Relaxed structures: RbBe2F5

One point defect at a time was put into RbBe2F5: Be vacancy; H interstitial. The perfect cell has 32 atoms. Its lattice was held, and the atoms relaxed.

RbBe2F5 (C2), relaxed in HSE06:
{"group": "C2", "cell": {"a": 8.2, "b": 4.605, "c": 6.349, "beta": 93.15}, "sites": [["Be", "4c", 0.1655, 0.5528, 0.0886], ["F", "2a", 0, 0.6902, 0], ["F", "4c", 0.1623, 0.4806, 0.3173], ["F", "4c", 0.1977, 0.2836, 0.9463], ["Rb", "2b", 0, 0.9993, 0.5]]}

RbBe2F5 (C2), relaxed in PBEsol:
{"group": "C2", "cell": {"a": 8.153, "b": 4.55, "c": 6.239, "beta": 93.72}, "sites": [["Be", "4c", 0.1655, 0.5543, 0.0899], ["F", "2a", 0, 0.7032, 0], ["F", "4c", 0.1619, 0.4736, 0.3221], ["F", "4c", 0.194, 0.2856, 0.939], ["Rb", "2b", 0, 0.9931, 0.5]]}

RbBe2F5 (C2), relaxed in r2SCAN+rVV10:
{"group": "C2", "cell": {"a": 8.187, "b": 4.368, "c": 6.039, "beta": 95.99}, "sites": [["Be", "4c", 0.1658, 0.5638, 0.0883], ["F", "2a", 0, 0.7277, 0], ["F", "4c", 0.1627, 0.4405, 0.3172], ["F", "4c", 0.1961, 0.3135, 0.912], ["Rb", "2b", 0, 0.9601, 0.5]]}

A neutral Be vacancy in RbBe2F5 (C2), 32-atom cell, relaxed in HSE06:
31
Lattice="-4.5373 0.3448 -6.3882 4.6718 0.2985 -6.2928 4.563 -8.2228 0.0821" pbc="T T T"
Rb 0.104 0.555 -12.441
Rb 2.634 -3.594 -11.978
F 3.265 -6.099 -10.468
Be 2.111 -0.77 -9.865
F 1.023 -1.821 -9.566
F 6.041 -7.565 -9.308
Be 2.337 -6.327 -9.317
F 1.164 -5.194 -9.322
F 3.448 -3.197 -9.336
F -1.381 -1.225 -9.154
Be -0.309 -2.316 -8.864
F 3.354 -0.77 -8.912
F 2.839 -6.385 -7.892
F 7.209 -6.354 -7.367
F -0.08 -2.532 -7.404
F 4.846 -2.214 -7.446
Rb 2.589 -3.755 -6.761
Rb -0.001 0.273 -6.371
F 4.658 -5.201 -5.245
F 2.448 -1.219 -5.214
F -2.218 -1.003 -5.015
F 1.045 -5.03 -4.395
Be 4.45 -5.256 -3.772
Be 2.008 -1.185 -3.779
F 0.814 -2.167 -3.602
F 3.405 -6.456 -3.492
F 6.042 -8.012 -3.25
F 3.774 -3.964 -3.222
F 1.019 -5.092 -3.025
Be -0.328 -2.407 -2.564
Be 2.448 -6.966 -2.474

A neutral Be vacancy in RbBe2F5 (C2), 32-atom cell, relaxed in PBEsol:
31
Lattice="-4.4837 0.3723 -6.2756 4.6161 0.3266 -6.1814 4.5082 -8.1755 0.1191" pbc="T T T"
Rb 0.112 0.625 -12.328
Rb 2.544 -3.443 -11.762
F 3.217 -6.027 -10.321
Be 2.108 -0.727 -9.682
F 1.042 -1.838 -9.447
F 3.466 -3.237 -9.16
F 5.917 -7.521 -9.07
Be 2.31 -6.234 -9.14
F 1.139 -5.095 -9.108
F -1.324 -1.116 -8.961
Be -0.288 -2.251 -8.685
F 3.334 -0.797 -8.712
F 2.841 -6.297 -7.718
F 4.87 -2.225 -7.277
F 6.971 -6.124 -7.197
F -0.03 -2.451 -7.22
Rb 2.562 -3.686 -6.619
Rb 0.027 0.322 -6.24
F 4.578 -5.124 -5.153
F 2.472 -1.171 -5.159
F -2.16 -0.936 -4.949
F 1.009 -5.02 -4.201
Be 4.363 -5.204 -3.677
Be 2.012 -1.149 -3.723
F 0.853 -2.183 -3.565
F 3.331 -6.422 -3.418
F 5.931 -7.944 -3.162
F 3.655 -3.926 -3.112
F 1.073 -5.214 -2.808
Be -0.279 -2.44 -2.507
Be 2.244 -6.75 -2.433

A neutral Be vacancy in RbBe2F5 (C2), 32-atom cell, relaxed in r2SCAN:
31
Lattice="-4.4087 0.4264 -6.1894 4.5399 0.3815 -6.0968 4.4317 -8.2051 0.1869" pbc="T T T"
Rb 2.528 -3.333 -11.661
F 3.119 -5.96 -10.115
Be 2.052 -0.672 -9.57
F 0.975 -1.773 -9.389
F 3.389 -3.174 -9.031
F 5.776 -7.492 -8.915
Be 2.252 -6.172 -8.917
F 1.069 -5.052 -8.839
F -1.349 -1.054 -8.736
F 3.243 -0.75 -8.561
Be -0.293 -2.178 -8.535
F 2.815 -6.25 -7.513
F 4.861 -2.173 -7.207
F 0.059 -2.361 -7.096
F 6.879 -6.149 -7.042
Rb 2.543 -3.61 -6.43
Rb 0.131 0.385 -6.115
Rb 0.115 -7.778 -5.954
F 4.54 -5.079 -5.003
F 2.534 -1.094 -5.032
F -2.074 -0.92 -4.894
F 0.972 -5.01 -4.108
F 0.812 -2.138 -3.582
Be 1.985 -1.106 -3.637
Be 4.268 -5.184 -3.547
F 3.228 -6.41 -3.359
F 5.799 -7.947 -3.003
F 3.535 -3.92 -2.988
F 0.955 -5.228 -2.727
Be -0.276 -2.435 -2.488
Be 2.185 -6.796 -2.357

A neutral Be vacancy in RbBe2F5 (C2), 32-atom cell, relaxed in r2SCAN+rVV10:
31
Lattice="-4.3031 0.4892 -6.0657 4.4324 0.4453 -5.9753 4.3243 -8.2059 0.267" pbc="T T T"
Rb 2.53 -3.187 -11.479
F 2.958 -5.86 -9.888
Be 1.981 -0.59 -9.415
F 0.896 -1.689 -9.301
F 3.243 -3.09 -8.816
F 5.575 -7.413 -8.712
Be 2.185 -6.077 -8.632
F 5.278 -4.774 -8.614
F 0.986 -4.987 -8.467
F -1.35 -0.967 -8.434
Be -0.279 -2.086 -8.327
F 3.121 -0.669 -8.347
F 2.844 -6.152 -7.276
F 4.773 -2.105 -7.032
F 6.745 -6.08 -6.869
F 0.185 -2.255 -6.921
Rb 2.531 -3.544 -6.169
Rb 0.175 -7.677 -5.793
Rb 4.561 -7.738 -5.704
F 2.554 -1.023 -4.865
F 4.526 -4.996 -4.815
F -1.959 -0.882 -4.831
F 0.888 -4.961 -4.013
F 0.769 -2.115 -3.53
Be 1.936 -1.069 -3.503
Be 4.162 -5.143 -3.387
F 3.108 -6.374 -3.328
F 5.615 -7.927 -2.778
F 3.386 -3.898 -2.838
Be -0.298 -2.422 -2.414
Be 2.108 -6.788 -2.297

A neutral H interstitial in RbBe2F5 (C2), 32-atom cell, spin-polarized, relaxed in HSE06:
33
Lattice="-4.5373 0.3448 -6.3882 4.6718 0.2985 -6.2928 4.563 -8.2228 0.0821" pbc="T T T"
Be 4.441 -4.899 -10.111
Be 2.165 -0.784 -10.13
F 1.089 -1.888 -9.845
F 3.459 -6.042 -9.68
F 6.131 -7.637 -9.568
F 3.846 -3.55 -9.568
F 3.407 -1.08 -9.223
F -1.198 -1.09 -9.105
F 1.168 -5.166 -9.027
Be -0.103 -2.192 -8.885
Be 2.189 -6.336 -8.813
F 6.898 -6.422 -7.48
F 4.686 -2.346 -7.483
F 2.452 -6.496 -7.355
H 4.513 -5.074 -7.37
F 0.274 -2.243 -7.444
Rb 2.307 -3.709 -6.158
Rb 4.671 -7.83 -6.148
F -0.062 -5.15 -5.301
F -2.175 -1.043 -5.289
F 2.511 -0.991 -5.098
F 4.83 -5.06 -4.992
Be 2.142 -1.092 -3.657
Be 4.477 -5.205 -3.556
F 1.058 -2.216 -3.481
F 3.451 -6.384 -3.385
F 1.148 -5.44 -3.111
F 6.074 -7.98 -3.035
F 3.806 -3.903 -2.975
Be 2.079 -6.629 -2.668
Be -0.238 -2.533 -2.654
Rb 4.53 -8.164 -0.016
Rb 2.283 -4.006 -0.043

A neutral H interstitial in RbBe2F5 (C2), 32-atom cell, spin-polarized, relaxed in PBEsol:
33
Lattice="-4.4837 0.3723 -6.2756 4.6161 0.3266 -6.1814 4.5082 -8.1755 0.1191" pbc="T T T"
Be 2.129 -0.723 -9.964
Be 4.373 -4.816 -9.916
F 1.047 -1.841 -9.736
F 3.407 -5.991 -9.518
F 5.995 -7.535 -9.382
F 3.724 -3.484 -9.376
F 3.335 -1.004 -8.996
F -1.206 -1.027 -8.869
F 1.142 -5.071 -8.781
Be -0.104 -2.143 -8.719
Be 2.161 -6.255 -8.601
F 6.851 -6.354 -7.294
F 4.643 -2.307 -7.296
F 0.329 -2.215 -7.29
H 4.453 -5.043 -7.222
F 2.465 -6.415 -7.144
Rb 4.657 -7.758 -6.011
Rb 2.314 -3.663 -6.01
F -0.039 -5.084 -5.218
F -2.097 -1.002 -5.226
F 2.511 -0.951 -5.008
F 4.839 -5.019 -4.909
Be 2.101 -1.068 -3.574
Be 4.431 -5.164 -3.481
F 3.408 -6.358 -3.355
F 1.021 -2.21 -3.443
F 1.134 -5.35 -2.998
F 5.943 -7.921 -2.912
F 3.712 -3.869 -2.926
Be 2.049 -6.573 -2.594
Be -0.261 -2.508 -2.578
Rb 4.499 -8.113 0.028
Rb 2.278 -3.98 -0.049

A neutral H interstitial in RbBe2F5 (C2), 32-atom cell, spin-polarized, relaxed in r2SCAN:
33
Lattice="-4.4087 0.4264 -6.1894 4.5399 0.3815 -6.0968 4.4317 -8.2051 0.1869" pbc="T T T"
Be 2.08 -0.612 -9.844
Be 4.239 -4.736 -9.73
F 0.962 -1.702 -9.71
F 3.283 -5.919 -9.345
F 5.855 -7.451 -9.226
F 3.576 -3.416 -9.19
F 3.202 -0.931 -8.8
Be -0.092 -2.075 -8.626
F -1.24 -0.999 -8.648
F 1.036 -5.071 -8.477
Be 2.093 -6.224 -8.376
F 6.834 -6.282 -7.203
F 0.442 -2.177 -7.242
F 4.549 -2.248 -7.148
H 4.416 -5.007 -7.02
F 2.473 -6.399 -6.947
Rb -2.104 -3.521 -6.276
Rb 4.687 -7.737 -5.89
Rb 2.309 -3.658 -5.825
F -1.97 -0.938 -5.15
F -0.062 -5.05 -5.103
F 2.498 -0.938 -4.876
F 4.977 -5.038 -4.749
Be 2.031 -1.065 -3.468
F 3.312 -6.313 -3.411
Be 4.393 -5.169 -3.393
F 0.938 -2.195 -3.389
F 1.071 -5.323 -2.888
F 3.654 -3.854 -2.922
F 5.796 -7.948 -2.753
Be 2.013 -6.544 -2.562
Be -0.323 -2.495 -2.497
Rb 4.445 -8.142 0.123

A neutral H interstitial in RbBe2F5 (C2), 32-atom cell, spin-polarized, relaxed in r2SCAN+rVV10:
33
Lattice="-4.3031 0.4892 -6.0657 4.4324 0.4453 -5.9753 4.3243 -8.2059 0.267" pbc="T T T"
F 0.893 -1.567 -9.601
Be 2.024 -0.485 -9.646
Be 4.087 -4.628 -9.479
F 3.161 -5.841 -9.121
F 5.665 -7.33 -8.97
F 3.388 -3.327 -8.937
Be -0.083 -1.979 -8.462
F 3.065 -0.829 -8.532
Be 4.062 -2.031 -8.367
F -1.252 -0.927 -8.392
F 0.95 -5.009 -8.154
Be 2.013 -6.158 -8.11
F 0.529 -2.097 -7.116
F 6.765 -6.168 -7.018
F 4.45 -2.173 -6.939
H 4.346 -4.965 -6.769
F 2.447 -6.349 -6.7
Rb -2 -3.418 -6.143
Rb 0.053 -7.656 -5.835
Rb 4.669 -7.671 -5.731
Rb 2.274 -3.619 -5.65
F -0.066 -4.99 -4.962
F -1.832 -0.859 -5.037
F 2.464 -0.918 -4.756
F 5.023 -5.018 -4.57
F 3.211 -6.26 -3.404
Be 1.945 -1.052 -3.37
Be 4.314 -5.143 -3.28
F 0.859 -2.188 -3.332
F 3.553 -3.821 -2.868
F 1.021 -5.256 -2.74
F 5.586 -7.939 -2.596
Be 1.969 -6.487 -2.476
